Computed properties of Li2BaCd2SiGe (C2/m)

This crystal was built from Li2BaCd2Ge2 (R-3m) by replacing 50% of the Ge by Si in an ordered pattern.

We optimised the atoms and lattice with plane-wave PBEsol in VASP, keeping the symmetry. We then ran r2SCAN (GPAW) on the result. For comparison we relaxed it with the machine-learned potential PET-OMat-S.

Computing times, on virtual CPUs of a shared Intel Xeon server
Method | k-points | One run
PBEsol (VASP) | 7×4×7 | not given
r2SCAN (GPAW) | 7×4×7 | 8.5 min on 8 CPUs
OFR2 (VASP) | 7×4×7 | not given
PET-OMat-S | n/a | 1.4 s on 1 CPU
One run is the wall time to compute the 14-atom cell from scratch, at fixed geometry with those k-points, plus any analysis of its bands, orbitals and charges, which differs between methods.

The density of states is a broadened average over interpolated bands, and can be 20% or more from the value at the Fermi level itself.

Formation energy (eV/atom): PBEsol gives −0.386, PET-OMat-S gives −0.353
Volume per atom (Å³): PBEsol gives 21.75, PET-OMat-S gives 22.96
Bulk modulus (GPa): PET-OMat-S gives 38
Density of states within 0.4 eV of E_F (states/eV per atom): PBEsol gives 0.26, r2SCAN gives 0.22

It has no band gap in PBEsol.

At 0 K, PET-OMat-S finds no imaginary vibration in a supercell of 56 atoms.

{"space_group": "C2/m (No. 12)", "abc_angstrom": [17.452, 4.508, 7.831], "angles": [90, 98.76, 90], "sites": [["Li", "4i", 0.0341, 0, 0.1789], ["Li", "4i", 0.4639, 0, 0.3222], ["Ge", "4i", 0.1241, 0, 0.8739], ["Si", "4i", 0.6206, 0, 0.3737], ["Cd", "4i", 0.0925, 0, 0.5273], ["Cd", "4i", 0.5921, 0, 0.034], ["Ba", "4i", 0.2497, 0, 0.2519]]}